Relaxed structures: Nb3MoN4

Biaxial strain was applied to Nb3MoN4 in the (0001) plane. Positive strain is tensile. The atoms and the rest of the lattice relaxed, so that the only stress is the imposed one.

Nb3MoN4 (P-6m2), relaxed in rev-vdW-DF2 (VASP):
{"group": "P-6m2", "cell": {"a": 2.958, "c": 11.055}, "sites": [["Mo", "1b", 0, 0, 0.5], ["N", "2i", "2/3", "1/3", 0.1264], ["N", "2i", "2/3", "1/3", 0.3788], ["Nb", "1a", 0, 0, 0], ["Nb", "2h", "1/3", "2/3", 0.2516]]}

Nb3MoN4 (P-6m2), relaxed in rSCAN (VASP):
{"group": "P-6m2", "cell": {"a": 2.951, "c": 11.097}, "sites": [["Mo", "1b", 0, 0, 0.5], ["N", "2i", "2/3", "1/3", 0.1264], ["N", "2i", "2/3", "1/3", 0.3791], ["Nb", "1a", 0, 0, 0], ["Nb", "2h", "1/3", "2/3", 0.2515]]}

Nb3MoN4 (P-6m2), +0.5% biaxial strain in the (0001) plane, relaxed in r2SCAN (VASP):
{"group": "P-6m2", "cell": {"a": 2.969, "c": 11.093}, "sites": [["Mo", "1b", 0, 0, 0.5], ["N", "2i", "2/3", "1/3", 0.1264], ["N", "2i", "2/3", "1/3", 0.379], ["Nb", "1a", 0, 0, 0], ["Nb", "2h", "1/3", "2/3", 0.2515]]}

Nb3MoN4 (P-6m2), +0.5% biaxial strain in the (0001) plane, relaxed in PBEsol (Quantum ESPRESSO):
{"group": "P-6m2", "cell": {"a": 2.958, "c": 10.911}, "sites": [["Mo", "1b", 0, 0, 0.5], ["N", "2i", "2/3", "1/3", 0.1265], ["N", "2i", "2/3", "1/3", 0.3788], ["Nb", "1a", 0, 0, 0], ["Nb", "2h", "1/3", "2/3", 0.2518]]}

Nb3MoN4 (P-6m2), +0.5% biaxial strain in the (0001) plane, relaxed in rev-vdW-DF2 (VASP):
{"group": "P-6m2", "cell": {"a": 2.972, "c": 11.021}, "sites": [["Mo", "1b", 0, 0, 0.5], ["N", "2i", "2/3", "1/3", 0.1264], ["N", "2i", "2/3", "1/3", 0.3786], ["Nb", "1a", 0, 0, 0], ["Nb", "2h", "1/3", "2/3", 0.2517]]}

Nb3MoN4 (P-6m2), +1% biaxial strain in the (0001) plane, relaxed in r2SCAN (VASP):
{"group": "P-6m2", "cell": {"a": 2.984, "c": 11.062}, "sites": [["Mo", "1b", 0, 0, 0.5], ["N", "2i", "2/3", "1/3", 0.1264], ["N", "2i", "2/3", "1/3", 0.3789], ["Nb", "1a", 0, 0, 0], ["Nb", "2h", "1/3", "2/3", 0.2516]]}

Nb3MoN4 (P-6m2), +1% biaxial strain in the (0001) plane, relaxed in PBEsol (Quantum ESPRESSO):
{"group": "P-6m2", "cell": {"a": 2.973, "c": 10.879}, "sites": [["Mo", "1b", 0, 0, 0.5], ["N", "2i", "2/3", "1/3", 0.1265], ["N", "2i", "2/3", "1/3", 0.3787], ["Nb", "1a", 0, 0, 0], ["Nb", "2h", "1/3", "2/3", 0.2519]]}

Nb3MoN4 (P-6m2), +1% biaxial strain in the (0001) plane, relaxed in rev-vdW-DF2 (VASP):
{"group": "P-6m2", "cell": {"a": 2.987, "c": 10.989}, "sites": [["Mo", "1b", 0, 0, 0.5], ["N", "2i", "2/3", "1/3", 0.1264], ["N", "2i", "2/3", "1/3", 0.3785], ["Nb", "1a", 0, 0, 0], ["Nb", "2h", "1/3", "2/3", 0.2517]]}

Nb3MoN4 (P-6m2), +1.5% biaxial strain in the (0001) plane, relaxed in r2SCAN (VASP):
{"group": "P-6m2", "cell": {"a": 2.999, "c": 11.03}, "sites": [["Mo", "1b", 0, 0, 0.5], ["N", "2i", "2/3", "1/3", 0.1264], ["N", "2i", "2/3", "1/3", 0.3787], ["Nb", "1a", 0, 0, 0], ["Nb", "2h", "1/3", "2/3", 0.2516]]}

Nb3MoN4 (P-6m2), +1.5% biaxial strain in the (0001) plane, relaxed in PBEsol (Quantum ESPRESSO):
{"group": "P-6m2", "cell": {"a": 2.988, "c": 10.847}, "sites": [["Mo", "1b", 0, 0, 0.5], ["N", "2i", "2/3", "1/3", 0.1265], ["N", "2i", "2/3", "1/3", 0.3785], ["Nb", "1a", 0, 0, 0], ["Nb", "2h", "1/3", "2/3", 0.2519]]}

Nb3MoN4 (P-6m2), +1.5% biaxial strain in the (0001) plane, relaxed in rev-vdW-DF2 (VASP):
{"group": "P-6m2", "cell": {"a": 3.002, "c": 10.957}, "sites": [["Mo", "1b", 0, 0, 0.5], ["N", "2i", "2/3", "1/3", 0.1264], ["N", "2i", "2/3", "1/3", 0.3783], ["Nb", "1a", 0, 0, 0], ["Nb", "2h", "1/3", "2/3", 0.2518]]}

Nb3MoN4 (P-6m2), +1.5% biaxial strain in the (0001) plane, relaxed in rSCAN (VASP):
{"group": "P-6m2", "cell": {"a": 2.995, "c": 11.004}, "sites": [["Mo", "1b", 0, 0, 0.5], ["N", "2i", "2/3", "1/3", 0.1264], ["N", "2i", "2/3", "1/3", 0.3787], ["Nb", "1a", 0, 0, 0], ["Nb", "2h", "1/3", "2/3", 0.2517]]}

Nb3MoN4 (P-6m2), +1.5% biaxial strain in the (0001) plane, other dimensions held, relaxed in r2SCAN (VASP):
{"group": "P-6m2", "cell": {"a": 2.999, "c": 11.124}, "sites": [["Mo", "1b", 0, 0, 0.5], ["N", "2i", "2/3", "1/3", 0.1264], ["N", "2i", "2/3", "1/3", 0.3789], ["Nb", "1a", 0, 0, 0], ["Nb", "2h", "1/3", "2/3", 0.2516]]}

Nb3MoN4 (P-6m2), +1.5% biaxial strain in the (0001) plane, other dimensions held, relaxed in PBEsol (Quantum ESPRESSO):
{"group": "P-6m2", "cell": {"a": 2.988, "c": 10.945}, "sites": [["Mo", "1b", 0, 0, 0.5], ["N", "2i", "2/3", "1/3", 0.1265], ["N", "2i", "2/3", "1/3", 0.3787], ["Nb", "1a", 0, 0, 0], ["Nb", "2h", "1/3", "2/3", 0.2519]]}

Nb3MoN4 (P-6m2), +1.5% biaxial strain in the (0001) plane, other dimensions held, relaxed in rev-vdW-DF2 (VASP):
{"group": "P-6m2", "cell": {"a": 3.002, "c": 11.055}, "sites": [["Mo", "1b", 0, 0, 0.5], ["N", "2i", "2/3", "1/3", 0.1264], ["N", "2i", "2/3", "1/3", 0.3785], ["Nb", "1a", 0, 0, 0], ["Nb", "2h", "1/3", "2/3", 0.2517]]}
